Rb4Ni7In2 (R-3m)

The starting structure is that of Rb4Au7Sn2 (R-3m), with Au replaced by Ni, and Sn replaced by In.

Method
VASP relaxed the atoms and the lattice in PBE, with PBE PAW potentials (Ni_pv, Rb_sv, In_d), a 520 eV cutoff, Gaussian smearing of 0.1 eV and 5×5×5 k-points along the computed cell's own vectors. The spins are collinear and spin–orbit coupling is left out, so no moment has an orbital part. An atom's moment is the part within a sphere round it, so the atoms' moments needn't add up to the cell's. In a test, such moments on V to Ni lay typically 0.2 to 0.4 μB from measured ordered moments. In a test, a search of spin orders like the one below ended with antiparallel spins for three in four known antiferromagnets, and with parallel ones for seven in eight ferromagnets.

Computing times, on virtual CPUs of a shared server
Method | k-points | Work | Runs | Total CPU time
PBE (VASP) | 5×5×5 | 1 cell of 26 atoms, relaxed | 10 | 24 h
A total includes any relaxation, mostly from another method's geometry, and further runs for band edges, spin states, other properties or references, whose cells and meshes can differ.

The PBE formation energy is against the pure elements, each relaxed by the same method, and has no fitted corrections. In a test on known compounds, such values lay typically 0.05 eV per atom from measured enthalpies, and over 0.18 in one case of ten.

Results
Net spin moment of the 26-atom cell: PBE gives 0.00 μB
Formation energy: PBE gives 0.419 eV/atom
Volume: PBE gives 24.67 Å³ per atom

In PBE the state given has antiparallel spins that cancel, and no gap or one of under 0.1 eV. Its spins started with sizes of 1.5 μB on Ni. The cell was doubled to hold this order. The crystal was first relaxed from a start with parallel spins, and two other patterns of signs were then tried at that geometry. The lower lay 3 meV per atom of Ni below the first state, so it was relaxed in its turn and is the one given. The first had parallel spins, with a net moment of 7.03 μB for this cell. So small a difference leaves the true order open. The relaxation kept the symmetry of the atoms and their starting spins. Any distortions of under 0.02 Å were then averaged out.

As the formation energy is positive, the crystal is unstable against its elements in this method.

Structure
The crystal is trigonal (R-3m). Its 26-atom cell in fractional coordinates:
a, b, c = 6.259, 6.259, 19.25 Å; α, β, γ = 99.36°, 99.36°, 60°
Ni 0.0874 0.0874 0.8931
Ni 0.7183 0.0874 0.8931
Ni 0.0874 0.7183 0.8931
Ni 0.4126 0.7817 0.6069
Ni 0.4126 0.4126 0.6069
Ni 0.7817 0.4126 0.6069
Ni 0 0 0
Ni 0.5874 0.5874 0.3931
Ni 0.2183 0.5874 0.3931
Ni 0.5874 0.2183 0.3931
Ni 0.9126 0.2817 0.1069
Ni 0.9126 0.9126 0.1069
Ni 0.2817 0.9126 0.1069
Ni 0.5 0.5 0.5
Rb 0.6565 0.6565 0.9694
Rb 0.8435 0.8435 0.5306
Rb 0.9071 0.9071 0.7214
Rb 0.5929 0.5929 0.7786
Rb 0.1565 0.1565 0.4694
Rb 0.3435 0.3435 0.0306
Rb 0.4071 0.4071 0.2214
Rb 0.0929 0.0929 0.2786
In 0.2763 0.2763 0.8288
In 0.2237 0.2237 0.6712
In 0.7763 0.7763 0.3288
In 0.7237 0.7237 0.1712

Spin moments in μB, in the same order of atoms:
PBE: 0.44 0.44 0.44 −0.44 −0.44 −0.44 0.71 −0.44 −0.44 −0.44 0.44 0.44 0.44 −0.71 −0.01 0.01 0.00 0.00 0.01 −0.01 0.00 0.00 −0.02 0.02 0.02 −0.02